Relaxed structures: In5GaTe8

A uniaxial stress strained In5GaTe8 along [001]. Positive strain is tensile. The atoms and the rest of the lattice relaxed, so that the only stress is the imposed one.

In5GaTe8 (I-4), -3% uniaxial strain along [001], relaxed in r2SCAN (VASP):
{"group": "I-4", "cell": {"a": 10.264, "c": 8.738}, "sites": [["Ga", "2d", 0, 0.5, 0.75], ["In", "2a", 0, 0, 0], ["In", "8g", 0.231, 0.2501, 0.3823], ["Te", "8g", 0.0383, 0.2612, 0.6364], ["Te", "8g", 0.0411, 0.2518, 0.1245]]}

In5GaTe8 (I-4), -3% uniaxial strain along [001], relaxed in PBEsol (VASP):
{"group": "I-4", "cell": {"a": 10.106, "c": 8.587}, "sites": [["Ga", "2d", 0, 0.5, 0.75], ["In", "2a", 0, 0, 0], ["In", "8g", 0.2235, 0.2501, 0.3843], ["Te", "8g", 0.0384, 0.2522, 0.6458], ["Te", "8g", 0.0418, 0.2609, 0.1178]]}

In5GaTe8 (I-4), -1.5% uniaxial strain along [001], relaxed in r2SCAN (VASP):
{"group": "I-4", "cell": {"a": 10.215, "c": 8.873}, "sites": [["Ga", "2d", 0, 0.5, 0.75], ["In", "2a", 0, 0, 0], ["In", "8g", 0.2287, 0.2503, 0.3821], ["Te", "8g", 0.0388, 0.2603, 0.637], ["Te", "8g", 0.0417, 0.2528, 0.1235]]}

In5GaTe8 (I-4), -1.5% uniaxial strain along [001], relaxed in PBEsol (VASP):
{"group": "I-4", "cell": {"a": 10.063, "c": 8.72}, "sites": [["Ga", "2d", 0, 0.5, 0.75], ["In", "2a", 0, 0, 0], ["In", "8g", 0.2227, 0.2502, 0.3836], ["Te", "8g", 0.0392, 0.2522, 0.645], ["Te", "8g", 0.0426, 0.2612, 0.1176]]}

In5GaTe8 (I-4), +1.5% uniaxial strain along [001], relaxed in r2SCAN (VASP):
{"group": "I-4", "cell": {"a": 10.121, "c": 9.143}, "sites": [["Ga", "2d", 0, 0.5, 0.75], ["In", "2a", 0, 0, 0], ["In", "8g", 0.2247, 0.2505, 0.3815], ["Te", "8g", 0.0397, 0.2591, 0.6373], ["Te", "8g", 0.0429, 0.2541, 0.1225]]}

In5GaTe8 (I-4), +1.5% uniaxial strain along [001], relaxed in PBEsol (VASP):
{"group": "I-4", "cell": {"a": 9.976, "c": 8.986}, "sites": [["Ga", "2d", 0, 0.5, 0.75], ["In", "2a", 0, 0, 0], ["In", "8g", 0.2218, 0.2504, 0.3825], ["Te", "8g", 0.041, 0.2523, 0.6431], ["Te", "8g", 0.0443, 0.2615, 0.1181]]}

In5GaTe8 (I-4), +3% uniaxial strain along [001], relaxed in r2SCAN (VASP):
{"group": "I-4", "cell": {"a": 10.074, "c": 9.278}, "sites": [["Ga", "2d", 0, 0.5, 0.75], ["In", "2a", 0, 0, 0], ["In", "8g", 0.2226, 0.2506, 0.3812], ["Te", "8g", 0.0402, 0.2587, 0.6372], ["Te", "8g", 0.0434, 0.2546, 0.1223]]}

In5GaTe8 (I-4), +3% uniaxial strain along [001], relaxed in PBEsol (VASP):
{"group": "I-4", "cell": {"a": 9.93, "c": 9.118}, "sites": [["Ga", "2d", 0, 0.5, 0.75], ["In", "2a", 0, 0, 0], ["In", "8g", 0.2214, 0.2505, 0.3822], ["Te", "8g", 0.0419, 0.2523, 0.6422], ["Te", "8g", 0.0452, 0.2616, 0.1185]]}

In5GaTe8 (I-4), +3% uniaxial strain along [001], other dimensions held, relaxed in r2SCAN (VASP):
{"group": "I-4", "cell": {"a": 10.168, "c": 9.278}, "sites": [["Ga", "2d", 0, 0.5, 0.75], ["In", "2a", 0, 0, 0], ["In", "8g", 0.2245, 0.2506, 0.3812], ["Te", "8g", 0.0395, 0.2617, 0.6357], ["Te", "8g", 0.0427, 0.2515, 0.1238]]}

In5GaTe8 (I-4), +3% uniaxial strain along [001], other dimensions held, relaxed in PBEsol (VASP):
{"group": "I-4", "cell": {"a": 10.022, "c": 9.118}, "sites": [["Ga", "2d", 0, 0.5, 0.75], ["In", "2a", 0, 0, 0], ["In", "8g", 0.2244, 0.2505, 0.3817], ["Te", "8g", 0.0413, 0.256, 0.6398], ["Te", "8g", 0.0444, 0.2579, 0.1205]]}
